Relaxed structures: KAsO2

Biaxial strain was applied to KAsO2 in the (100) plane. Positive strain is tensile. The atoms and the rest of the lattice relaxed, so that the only stress is the imposed one.

KAsO2 (Pbcm), relaxed in PBEsol (VASP):
{"group": "Pbcm", "cell": {"a": 7.16, "b": 7.389, "c": 5.417}, "sites": [["As", "4d", 0.1399, 0.6213, 0.75], ["K", "4d", 0.3648, 0.091, 0.75], ["O", "4c", 0.2595, 0.75, 0], ["O", "4d", 0.2861, 0.0619, 0.25]]}

KAsO2 (Pbcm), relaxed in PW91 (SIESTA):
{"group": "Pbcm", "cell": {"a": 7.425, "b": 7.53, "c": 5.562}, "sites": [["As", "4d", 0.1528, 0.6238, 0.75], ["K", "4d", 0.3659, 0.0898, 0.75], ["O", "4c", 0.2764, 0.75, 0], ["O", "4d", 0.2898, 0.0632, 0.25]]}

KAsO2 (Pbcm), -2% biaxial strain in the (100) plane, relaxed in PBEsol (VASP):
{"group": "Pbcm", "cell": {"a": 7.225, "b": 7.241, "c": 5.309}, "sites": [["As", "4d", 0.1341, 0.6155, 0.75], ["K", "4d", 0.3679, 0.086, 0.75], ["O", "4c", 0.2519, 0.75, 0], ["O", "4d", 0.2838, 0.0675, 0.25]]}

KAsO2 (Pbcm), -2% biaxial strain in the (100) plane, relaxed in PW91 (SIESTA):
{"group": "Pbcm", "cell": {"a": 7.539, "b": 7.379, "c": 5.451}, "sites": [["As", "4d", 0.1514, 0.6193, 0.75], ["K", "4d", 0.3702, 0.0863, 0.75], ["O", "4c", 0.2738, 0.75, 0], ["O", "4d", 0.2894, 0.0689, 0.25]]}

KAsO2 (Pbcm), -1% biaxial strain in the (100) plane, relaxed in PBEsol (VASP):
{"group": "Pbcm", "cell": {"a": 7.192, "b": 7.314, "c": 5.363}, "sites": [["As", "4d", 0.137, 0.6185, 0.75], ["K", "4d", 0.3663, 0.0886, 0.75], ["O", "4c", 0.2557, 0.75, 0], ["O", "4d", 0.285, 0.0647, 0.25]]}

KAsO2 (Pbcm), -1% biaxial strain in the (100) plane, relaxed in PW91 (SIESTA):
{"group": "Pbcm", "cell": {"a": 7.482, "b": 7.455, "c": 5.507}, "sites": [["As", "4d", 0.152, 0.6215, 0.75], ["K", "4d", 0.368, 0.0881, 0.75], ["O", "4c", 0.2749, 0.75, 0], ["O", "4d", 0.2897, 0.0661, 0.25]]}

KAsO2 (Pbcm), +1% biaxial strain in the (100) plane, relaxed in PBEsol (VASP):
{"group": "Pbcm", "cell": {"a": 7.131, "b": 7.462, "c": 5.472}, "sites": [["As", "4d", 0.1426, 0.624, 0.75], ["K", "4d", 0.3633, 0.0931, 0.75], ["O", "4c", 0.2627, 0.75, 0], ["O", "4d", 0.2871, 0.0591, 0.25]]}

KAsO2 (Pbcm), +1% biaxial strain in the (100) plane, relaxed in PW91 (SIESTA):
{"group": "Pbcm", "cell": {"a": 7.419, "b": 7.605, "c": 5.618}, "sites": [["As", "4d", 0.1571, 0.6269, 0.75], ["K", "4d", 0.3651, 0.0917, 0.75], ["O", "4c", 0.2818, 0.75, 0], ["O", "4d", 0.2907, 0.0606, 0.25]]}

KAsO2 (Pbcm), +2% biaxial strain in the (100) plane, relaxed in PBEsol (VASP):
{"group": "Pbcm", "cell": {"a": 7.106, "b": 7.536, "c": 5.526}, "sites": [["As", "4d", 0.1451, 0.6265, 0.75], ["K", "4d", 0.362, 0.0951, 0.75], ["O", "4c", 0.2657, 0.75, 0], ["O", "4d", 0.288, 0.0563, 0.25]]}

KAsO2 (Pbcm), +2% biaxial strain in the (100) plane, relaxed in PW91 (SIESTA):
{"group": "Pbcm", "cell": {"a": 7.36, "b": 7.681, "c": 5.674}, "sites": [["As", "4d", 0.157, 0.6289, 0.75], ["K", "4d", 0.3631, 0.0929, 0.75], ["O", "4c", 0.2822, 0.75, 0], ["O", "4d", 0.2908, 0.0575, 0.25]]}

KAsO2 (Pbcm), +2% biaxial strain in the (100) plane, other dimensions held, relaxed in PBEsol (VASP):
{"group": "Pbcm", "cell": {"a": 7.16, "b": 7.536, "c": 5.526}, "sites": [["As", "4d", 0.1469, 0.6263, 0.75], ["K", "4d", 0.3622, 0.0948, 0.75], ["O", "4c", 0.2663, 0.75, 0], ["O", "4d", 0.2893, 0.0562, 0.25]]}

KAsO2 (Pbcm), +2% biaxial strain in the (100) plane, other dimensions held, relaxed in PW91 (SIESTA):
{"group": "Pbcm", "cell": {"a": 7.423, "b": 7.681, "c": 5.674}, "sites": [["As", "4d", 0.159, 0.6287, 0.75], ["K", "4d", 0.364, 0.0926, 0.75], ["O", "4c", 0.2829, 0.75, 0], ["O", "4d", 0.2919, 0.0576, 0.25]]}
